Relaxed structures: In2SnGeTe4

In In2SnGeTe4, one Ge atom in 4 was replaced by Si or Sb. All runs used one cell of 32 atoms, in which the atoms and the lattice relaxed.

In2SnGeTe4 (P2/m), relaxed in HISS (our DFT code):
{"group": "P2/m", "cell": {"a": 7.539, "b": 4.373, "c": 7.541, "beta": 109.25}, "sites": [["Ge", "1g", 0.5, 0, 0.5], ["In", "1a", 0, 0, 0], ["In", "1f", 0, 0.5, 0.5], ["Sn", "1e", 0.5, 0.5, 0], ["Te", "2m", 0.2512, 0, 0.7407], ["Te", "2n", 0.2578, 0.5, 0.2631]]}

In2SnGeTe4 (P2/m), relaxed in LDA (CP2K):
{"group": "P2/m", "cell": {"a": 7.429, "b": 4.333, "c": 7.467, "beta": 109.36}, "sites": [["Ge", "1g", 0.5, 0, 0.5], ["In", "1a", 0, 0, 0], ["In", "1f", 0, 0.5, 0.5], ["Sn", "1e", 0.5, 0.5, 0], ["Te", "2m", 0.2522, 0, 0.7426], ["Te", "2n", 0.2578, 0.5, 0.2615]]}

Si substituting for Ge in In2SnGeTe4 (P2/m), 1 in 4, relaxed in r2SCAN (our DFT code):
{"group": "C2/m", "cell": {"a": 17.531, "b": 8.779, "c": 12.356, "beta": 90.17}, "sites": [["Ge", "2b", 0, 0.5, 0], ["Ge", "4i", 0.2476, 0.5, 0.4997], ["In", "2c", 0, 0, 0.5], ["In", "2d", 0, 0.5, 0.5], ["In", "4i", 0.2479, 0.5, 0.0001], ["In", "8j", 0.125, 0.2493, 0.2497], ["Si", "2a", 0, 0, 0], ["Sn", "8j", 0.125, 0.2497, 0.7504], ["Te", "4i", 0.0014, 0, 0.2405], ["Te", "4i", 0.0016, 0.5, 0.2455], ["Te", "4i", 0.2479, 0.5, 0.2556], ["Te", "4i", 0.2485, 0, 0.255], ["Te", "8j", 0.118, 0.2453, 0.0018], ["Te", "8j", 0.1298, 0.2514, 0.4977]]}

Si substituting for Ge in In2SnGeTe4 (P2/m), 1 in 4, relaxed in PBEsol (our DFT code):
{"group": "C2/m", "cell": {"a": 17.315, "b": 8.685, "c": 12.205, "beta": 90.54}, "sites": [["Ge", "2b", 0, 0.5, 0], ["Ge", "4i", 0.2493, 0.5, 0.5], ["In", "2c", 0, 0, 0.5], ["In", "2d", 0, 0.5, 0.5], ["In", "4i", 0.2476, 0.5, 0.0001], ["In", "8j", 0.1249, 0.2496, 0.2497], ["Si", "2a", 0, 0, 0], ["Sn", "8j", 0.1251, 0.2497, 0.7502], ["Te", "4i", 0.0012, 0, 0.2398], ["Te", "4i", 0.0014, 0.5, 0.2447], ["Te", "4i", 0.2479, 0.5, 0.2557], ["Te", "4i", 0.2486, 0, 0.2556], ["Te", "8j", 0.1172, 0.2442, 0.0016], ["Te", "8j", 0.1304, 0.2502, 0.4978]]}

Si substituting for Ge in In2SnGeTe4 (P2/m), 1 in 4, relaxed in HSE06 (our DFT code):
{"group": "C2/m", "cell": {"a": 17.506, "b": 8.748, "c": 12.316, "beta": 90.24}, "sites": [["Ge", "2b", 0, 0.5, 0], ["Ge", "4i", 0.2467, 0.5, 0.4997], ["In", "2c", 0, 0, 0.5], ["In", "2d", 0, 0.5, 0.5], ["In", "4i", 0.2474, 0.5, 0.0002], ["In", "8j", 0.125, 0.249, 0.2496], ["Si", "2a", 0, 0, 0], ["Sn", "8j", 0.125, 0.2495, 0.7505], ["Te", "4i", 0.0015, 0, 0.2388], ["Te", "4i", 0.0018, 0.5, 0.2454], ["Te", "4i", 0.2476, 0.5, 0.2564], ["Te", "4i", 0.2482, 0, 0.2556], ["Te", "8j", 0.1168, 0.2444, 0.002], ["Te", "8j", 0.1304, 0.2527, 0.4972]]}

Si substituting for Ge in In2SnGeTe4 (P2/m), 1 in 4, relaxed in HISS (our DFT code):
{"group": "C2/m", "cell": {"a": 17.466, "b": 8.732, "c": 12.288, "beta": 90.13}, "sites": [["Ge", "2b", 0, 0.5, 0], ["Ge", "4i", 0.2422, 0.5, 0.4985], ["In", "2c", 0, 0, 0.5], ["In", "2d", 0, 0.5, 0.5], ["In", "4i", 0.2471, 0.5, 0], ["In", "8j", 0.1251, 0.2483, 0.2493], ["Si", "2a", 0, 0, 0], ["Sn", "8j", 0.125, 0.2494, 0.7509], ["Te", "4i", 0.0016, 0, 0.2384], ["Te", "4i", 0.0021, 0.5, 0.2471], ["Te", "4i", 0.2475, 0.5, 0.2566], ["Te", "4i", 0.2478, 0, 0.2545], ["Te", "8j", 0.1172, 0.2447, 0.0021], ["Te", "8j", 0.1292, 0.2567, 0.4966]]}

Si substituting for Ge in In2SnGeTe4 (P2/m), 1 in 4, relaxed in LDA (CP2K):
{"group": "C2/m", "cell": {"a": 17.216, "b": 8.644, "c": 12.143, "beta": 90.4}, "sites": [["Ge", "2b", 0, 0.5, 0], ["Ge", "4i", 0.2495, 0.5, 0.5], ["In", "2c", 0, 0, 0.5], ["In", "2d", 0, 0.5, 0.5], ["In", "4i", 0.2476, 0.5, 0.0001], ["In", "8j", 0.1251, 0.2497, 0.2499], ["Si", "2a", 0, 0, 0], ["Sn", "8j", 0.125, 0.2498, 0.7503], ["Te", "4i", 0.0013, 0, 0.2411], ["Te", "4i", 0.0013, 0.5, 0.2454], ["Te", "4i", 0.2482, 0.5, 0.255], ["Te", "4i", 0.2489, 0, 0.2548], ["Te", "8j", 0.1182, 0.2448, 0.0016], ["Te", "8j", 0.1297, 0.25, 0.4981]]}

Sb substituting for Ge in In2SnGeTe4 (P2/m), 1 in 4, relaxed in r2SCAN (our DFT code):
{"group": "C2/m", "cell": {"a": 17.584, "b": 8.82, "c": 12.468, "beta": 90.04}, "sites": [["Ge", "2b", 0, 0.5, 0], ["Ge", "4i", 0.2488, 0, 0.5006], ["In", "2c", 0, 0, 0.5], ["In", "2d", 0, 0.5, 0.5], ["In", "4i", 0.2474, 0, 0.0001], ["In", "8j", 0.1253, 0.2523, 0.2516], ["Sb", "2a", 0, 0, 0], ["Sn", "8j", 0.126, 0.2524, 0.7478], ["Te", "4i", 0.0013, 0.5, 0.2443], ["Te", "4i", 0.0016, 0, 0.2501], ["Te", "4i", 0.2477, 0, 0.2561], ["Te", "4i", 0.2488, 0.5, 0.2572], ["Te", "8j", 0.1215, 0.2554, 0.0021], ["Te", "8j", 0.1302, 0.2493, 0.499]]}

Sb substituting for Ge in In2SnGeTe4 (P2/m), 1 in 4, relaxed in PBEsol (our DFT code):
{"group": "C2/m", "cell": {"a": 17.346, "b": 8.741, "c": 12.307, "beta": 90.33}, "sites": [["Ge", "2b", 0, 0.5, 0], ["Ge", "4i", 0.2494, 0, 0.4999], ["In", "2c", 0, 0, 0.5], ["In", "2d", 0, 0.5, 0.5], ["In", "4i", 0.2466, 0, 0.9997], ["In", "8j", 0.1254, 0.2522, 0.2515], ["Sb", "2a", 0, 0, 0], ["Sn", "8j", 0.1256, 0.2521, 0.7485], ["Te", "4i", 0.0014, 0.5, 0.2439], ["Te", "4i", 0.0016, 0, 0.2501], ["Te", "4i", 0.2479, 0, 0.2561], ["Te", "4i", 0.2493, 0.5, 0.257], ["Te", "8j", 0.1215, 0.2568, 0.0019], ["Te", "8j", 0.1308, 0.2497, 0.4988]]}

Sb substituting for Ge in In2SnGeTe4 (P2/m), 1 in 4, relaxed in HSE06 (our DFT code):
{"group": "C2/m", "cell": {"a": 17.555, "b": 8.795, "c": 12.44, "beta": 90.07}, "sites": [["Ge", "2b", 0, 0.5, 0], ["Ge", "4i", 0.2479, 0, 0.4998], ["In", "2c", 0, 0, 0.5], ["In", "2d", 0, 0.5, 0.5], ["In", "4i", 0.2475, 0, 0.9998], ["In", "8j", 0.1254, 0.2527, 0.2516], ["Sb", "2a", 0, 0, 0], ["Sn", "8j", 0.1259, 0.2524, 0.7479], ["Te", "4i", 0.0015, 0.5, 0.2432], ["Te", "4i", 0.0019, 0, 0.2491], ["Te", "4i", 0.2476, 0, 0.2571], ["Te", "4i", 0.2487, 0.5, 0.2577], ["Te", "8j", 0.1205, 0.2549, 0.0023], ["Te", "8j", 0.1308, 0.2481, 0.4988]]}

Sb substituting for Ge in In2SnGeTe4 (P2/m), 1 in 4, relaxed in HISS (our DFT code):
{"group": "C2/m", "cell": {"a": 17.503, "b": 8.781, "c": 12.401, "beta": 90.0}, "sites": [["Ge", "2b", 0, 0.5, 0], ["Ge", "4i", 0.2425, 0, 0.4991], ["In", "2c", 0, 0, 0.5], ["In", "2d", 0, 0.5, 0.5], ["In", "4i", 0.2475, 0, 0.9995], ["In", "8j", 0.1253, 0.2534, 0.2512], ["Sb", "2a", 0, 0, 0], ["Sn", "8j", 0.126, 0.2526, 0.7478], ["Te", "4i", 0.0014, 0.5, 0.2428], ["Te", "4i", 0.0022, 0, 0.2512], ["Te", "4i", 0.2475, 0, 0.2572], ["Te", "4i", 0.2483, 0.5, 0.2568], ["Te", "8j", 0.1207, 0.2541, 0.0025], ["Te", "8j", 0.1298, 0.2431, 0.4984]]}

Sb substituting for Ge in In2SnGeTe4 (P2/m), 1 in 4, relaxed in LDA (CP2K):
{"group": "C2/m", "cell": {"a": 17.252, "b": 8.699, "c": 12.244, "beta": 90.27}, "sites": [["Ge", "2b", 0, 0.5, 0], ["Ge", "4i", 0.2496, 0, 0.5], ["In", "2c", 0, 0, 0.5], ["In", "2d", 0, 0.5, 0.5], ["In", "4i", 0.2467, 0, 0.9998], ["In", "8j", 0.1253, 0.2521, 0.2513], ["Sb", "2a", 0, 0, 0], ["Sn", "8j", 0.1257, 0.252, 0.7484], ["Te", "4i", 0.0012, 0.5, 0.2448], ["Te", "4i", 0.0014, 0, 0.2511], ["Te", "4i", 0.248, 0, 0.2555], ["Te", "4i", 0.2493, 0.5, 0.2562], ["Te", "8j", 0.1224, 0.2569, 0.0018], ["Te", "8j", 0.13, 0.25, 0.4989]]}
